Cd2GeSe4 (I-42m)

This crystal was modelled from Hg2GeTe4 (I-42m) by replacing Hg by Cd, then replacing Te by Se.

Structure relaxed by r2SCAN in the program VASP. Relaxed separately: the hybrid HSE06 (VASP), PBEsol (GPAW) and the machine-learned potential MACE-MPA-0.

Computing times, on virtual CPUs of a shared Intel Xeon server
Method | k-points | One run
r2SCAN (VASP) | 5×5×5 | not given
r2SCAN (GPAW) | 5×5×5 | 2.9 min on 2 CPUs
PBEsol (GPAW) | 5×5×5 | 1.8 min on 2 CPUs
GLLB-SC (GPAW) | 5×5×5 | 36 s on 2 CPUs
TASK (GPAW) | 5×5×5 | 91 s on 2 CPUs
DD-r2SCANH (VASP) | 3×3×3 | not given
HSE06 (VASP) | 3×3×3 | not given
MACE-MPA-0 | n/a | under 1 s on 1 CPU
One run is the wall time to compute the 7-atom cell from scratch, at fixed geometry with those k-points, plus any analysis of its bands, orbitals and charges, which differs between methods. One run of DD-r2SCANH (VASP) leaves out the run for its permittivity. Semilocal runs correct the energies, forces and stresses of HSE06 (VASP) for a coarse k-mesh, and a single run's time leaves them out.

The HSE06 k-mesh is coarse, which can put its gap about 0.05 eV off.

Band gap (eV): r2SCAN gives 1.76, HSE06 gives 2.30, PBEsol gives 1.28
Formation energy (eV/atom): r2SCAN gives −0.562, HSE06 gives −0.566, PBEsol gives −0.420, MACE-MPA-0 gives −0.476
Volume per atom (Å³): r2SCAN gives 28.78, HSE06 gives 29.10, PBEsol gives 27.50, MACE-MPA-0 gives 29.96
Bulk modulus (GPa): r2SCAN gives 30, PBEsol gives 29, MACE-MPA-0 gives 25
Harmonic-mean electron mass (m_e): r2SCAN gives 0.189, HSE06 gives 0.186, PBEsol gives 0.151
Harmonic-mean hole mass (m_e): r2SCAN gives 0.77, HSE06 gives 0.75
Shear modulus (GPa): r2SCAN gives 13, PBEsol gives 13, MACE-MPA-0 gives 12
Debye temperature from elasticity (K): r2SCAN gives 176, PBEsol gives 175, MACE-MPA-0 gives 166

In r2SCAN the gap is indirect; the valence edge is mainly Se p; the conduction edge is mainly Se p, Se s and Cd s.

At 0 K, PBEsol finds no imaginary vibration at the zone centre.

Tetragonal, I-42m (No. 121), with a = 6.170 Å, c = 10.582 Å
Ge 2a (0, 0, 0)
Se 8i (0.239, 0.239, 0.1060)
Cd 4d (0, 1/2, 1/4)

Cd has 4 Se at 2.66 Å; Ge has 4 Se at 2.37 Å.